Crystal record: SnPb6Si (P3m1)

This crystal was derived from SnGe6Si (P3m1; itself made from Ge by substitution) by replacing Ge by Pb.

The geometry is from r2SCAN (our DFT code, 500 eV cutoff) under symmetry constraints. Values from the hybrid HSE06 (our DFT code) and PBEsol (our DFT code) follow a separate relaxation.

Computing times, on virtual CPUs of a shared AMD EPYC server
Method | k-points | One run
r2SCAN (our DFT code) | 9×9×3 | 94 s on 1 CPU
PBEsol (our DFT code) | 9×9×3 | 70 s on 1 CPU
rSCAN (VASP) | 9×9×3 | not given
HSEsol (our DFT code) | 9×9×3 | 66 s on 12 CPUs
HSE06 (our DFT code) | 9×9×3 | 2.7 min on 12 CPUs
One run is the wall time to compute the 8-atom cell from scratch, at fixed geometry with those k-points, plus any analysis of its bands, orbitals and charges, which differs between methods.

A machine-learned potential finds that this structure, once disturbed, distorts and gains at least 178 meV per atom. r2SCAN: This metal's phonons change too much with the k-mesh or smearing to give. HSE06 tends to make a metal's bands too wide and its moments too large, so a GGA is often nearer to measurement. The density of states is a broadened average over interpolated bands, and can be 20% or more from the value at the Fermi level itself.

data_SnPb6Si
_symmetry_space_group_name_H-M 'P3m1'
_symmetry_Int_Tables_number 156
_cell_length_a 4.721
_cell_length_b 4.721
_cell_length_c 15.743
_cell_angle_alpha 90
_cell_angle_beta 90
_cell_angle_gamma 120
loop_
_atom_site_label
_atom_site_fract_x
_atom_site_fract_y
_atom_site_fract_z
Si1 0.3333 0.6667 0.3398
Pb1 0 0 0.3889
Pb2 0 0 0.5796
Pb3 0 0 0.9169
Pb4 0 0 0.1059
Pb5 0.6667 0.3333 0.6525
Pb6 0.6667 0.3333 0.8441
Sn1 0.3333 0.6667 0.1722

At 0 K, r2SCAN finds no imaginary vibration at the zone centre, though the machine-learned potential PET-OMat-S finds a vibration that is very soft or unstable. In r2SCAN it is unstable against its elements.

Property | r2SCAN | HSE06 | PBEsol
Formation energy (eV/atom) | 0.262 | 0.316 | 0.361
Volume per atom (Å³) | 37.98 | 37.71 | 37.33
Bulk modulus (GPa) | n/a | 34 | 34
Density of states at E_F (states/eV per atom) | 0.30 | 0.23 | 0.38

It has no band gap in r2SCAN. It has none in HSEsol or HSE06 either. r2SCAN-L in the program VASP has no result, as it failed a test of convergence.